Relaxed structures: Pd2TeSe6

In Pd2TeSe6, one Pd atom in 6 was replaced by Ni or Pb. All runs used one cell of 27 atoms, in which the atoms and the lattice relaxed.

Pd2TeSe6 (P-31m), relaxed in HSE06:
{"group": "P-31m", "cell": {"a": 6.573, "c": 5.182}, "sites": [["Pd", "2c", "1/3", "2/3", 0], ["Se", "6k", 0, 0.3584, 0.2755], ["Te", "1a", 0, 0, 0]]}

Ni substituting for Pd in Pd2TeSe6 (P-31m), 1 in 6, relaxed in r2SCAN:
{"group": "R32", "cell": {"a": 11.426, "c": 15.601}, "sites": [["Ni", "3b", 0, 0, 0.5], ["Pd", "6c", 0, 0, 0.1667], ["Pd", "9e", 0, 0.3314, 0.5], ["Se", "18f", 0.0902, 0.2051, 0.4105], ["Se", "18f", 0.0938, 0.2141, 0.7414], ["Se", "18f", 0.0946, 0.2143, 0.0747], ["Te", "9e", 0, 0.6683, 0.5]]}

Ni substituting for Pd in Pd2TeSe6 (P-31m), 1 in 6, relaxed in PBEsol:
{"group": "R32", "cell": {"a": 11.5, "c": 14.562}, "sites": [["Ni", "3b", 0, 0, 0.5], ["Pd", "6c", 0, 0, 0.1669], ["Pd", "9e", 0, 0.3307, 0.5], ["Se", "18f", 0.0879, 0.2032, 0.4062], ["Se", "18f", 0.0911, 0.2131, 0.7367], ["Se", "18f", 0.0931, 0.2135, 0.0706], ["Te", "9e", 0, 0.6679, 0.5]]}

Pb substituting for Pd in Pd2TeSe6 (P-31m), 1 in 6, relaxed in r2SCAN:
{"group": "R32", "cell": {"a": 12.119, "c": 15.342}, "sites": [["Pb", "3b", 0, 0, 0.5], ["Pd", "6c", 0, 0, 0.1486], ["Pd", "9e", 0, 0.3652, 0.5], ["Se", "18f", 0.0688, 0.2038, 0.0615], ["Se", "18f", 0.0719, 0.4974, 0.0727], ["Se", "18f", 0.0887, 0.8868, 0.7569], ["Te", "9e", 0, 0.6733, 0.5]]}

Pb substituting for Pd in Pd2TeSe6 (P-31m), 1 in 6, relaxed in PBEsol:
{"group": "R32", "cell": {"a": 11.774, "c": 14.868}, "sites": [["Pb", "3b", 0, 0, 0.5], ["Pd", "6c", 0, 0, 0.1569], ["Pd", "9e", 0, 0.3438, 0.5], ["Se", "18f", 0.0843, 0.2075, 0.0628], ["Se", "18f", 0.0926, 0.5226, 0.0689], ["Se", "18f", 0.0972, 0.2075, 0.7467], ["Te", "9e", 0, 0.6655, 0.5]]}

Pb substituting for Pd in Pd2TeSe6 (P-31m), 1 in 6, relaxed in HISS:
{"group": "R32", "cell": {"a": 12.268, "c": 14.943}, "sites": [["Pb", "3b", 0, 0, 0.5], ["Pd", "6c", 0, 0, 0.1512], ["Pd", "9e", 0, 0.3731, 0.5], ["Se", "18f", 0.0564, 0.4834, 0.071], ["Se", "18f", 0.076, 0.1921, 0.0551], ["Se", "18f", 0.0881, 0.8834, 0.7578], ["Te", "9e", 0, 0.6672, 0.5]]}

Pb substituting for Pd in Pd2TeSe6 (P-31m), 1 in 6, relaxed in HSE06:
{"group": "R32", "cell": {"a": 12.177, "c": 15.114}, "sites": [["Pb", "3b", 0, 0, 0.5], ["Pd", "6c", 0, 0, 0.1497], ["Pd", "9e", 0, 0.37, 0.5], ["Se", "18f", 0.065, 0.49, 0.0711], ["Se", "18f", 0.0672, 0.1998, 0.0618], ["Se", "18f", 0.0864, 0.8834, 0.7571], ["Te", "9e", 0, 0.6716, 0.5]]}
